Relaxed structures: MgI2O6

The amount of F in MgI2O6 was varied, by putting it in place of one O atom (site 1 of 6) in cells of 36 and 18 atoms. In each cell the atoms and the lattice relaxed.

MgI2O6 (P21), relaxed in PBE (VASP):
{"group": "P2_1", "cell": {"a": 5.545, "b": 5.423, "c": 9.427, "beta": 90.35}, "sites": [["I", "2a", 0.2238, 0.0247, 0.6021], ["I", "2a", 0.2346, 0.4933, 0.9365], ["Mg", "2a", 0.2699, 0.9177, 0.2536], ["O", "2a", 0.029, 0.6321, 0.8054], ["O", "2a", 0.0557, 0.7072, 0.3987], ["O", "2a", 0.1577, 0.6997, 0.084], ["O", "2a", 0.3493, 0.1275, 0.4333], ["O", "2a", 0.4065, 0.2096, 0.726], ["O", "2a", 0.4844, 0.1413, 0.1215]]}

F substituting for O (site 1 of 6) in MgI2O6 (P21), 4.17% F, spin-polarized, relaxed in PBE (VASP):
36
Lattice="-5.5152 5.4135 0.0373 5.5905 5.4917 0.0958 -0.0406 -5.5701 -9.5614" pbc="T T T"
I -1.307 -0.123 -8.876
I 4.245 -0.061 -8.84
O 0.874 3.823 -8.764
O 0.892 -1.682 -8.748
O -2.885 0.648 -8.325
O 2.676 0.722 -8.289
O -0.197 0.61 -7.606
O -0.17 6.022 -7.495
Mg 1.48 -0.519 -7.066
Mg 1.492 4.832 -7.075
O -2.275 -1.731 -6.948
O -2.284 3.715 -6.878
O 0.316 3.503 -5.863
O 0.289 -1.708 -5.751
I -1.306 2.67 -5.722
I 4.334 2.798 -5.662
O 1.938 0.628 -5.363
O 1.853 5.909 -5.327
O -1.879 3.355 -4.117
O 3.63 3.371 -4.071
I 1.107 5.265 -3.776
I 1.282 0.125 -3.731
O -0.284 1.092 -3.716
O -0.292 6.454 -3.624
O 2.286 1.164 -2.596
Mg -1.43 2.327 -2.347
Mg -1.414 7.709 -2.305
F 2.462 6.801 -2.233
O 0.225 3.487 -1.822
O 0.27 8.873 -1.828
O 2.912 3.536 -1.136
O -2.64 3.627 -1.142
O -0.804 1.214 -0.681
O -0.819 6.595 -0.671
I 1.358 2.748 -0.559
I 1.419 8.229 -0.544

F substituting for O (site 1 of 6) in MgI2O6 (P21), 8.33% F, spin-polarized, relaxed in PBE (VASP):
18
Lattice="-0.0776 -5.4716 -0.1392 -5.551 -0.0801 -0.0746 -0.08 -0.2437 -9.5722" pbc="T T T"
I -1.455 -5.673 -9.084
O -4.772 -1.781 -9.014
O -3.044 -4.924 -8.539
O -0.389 -5.02 -7.738
Mg -4.179 -0.784 -7.274
O -2.394 -1.9 -7.061
O -5.34 -2.132 -6.077
I -1.401 -2.896 -5.877
O -3.872 -5.157 -5.664
O -1.982 -2.205 -4.274
I -4.466 -0.294 -3.924
O -0.401 -4.51 -3.788
F -3.198 -4.154 -2.454
Mg -1.48 -3.158 -2.462
O -5.34 -2.072 -2.084
O -2.667 -1.828 -1.29
O -0.856 -4.205 -0.779
I -4.19 -2.715 -0.772
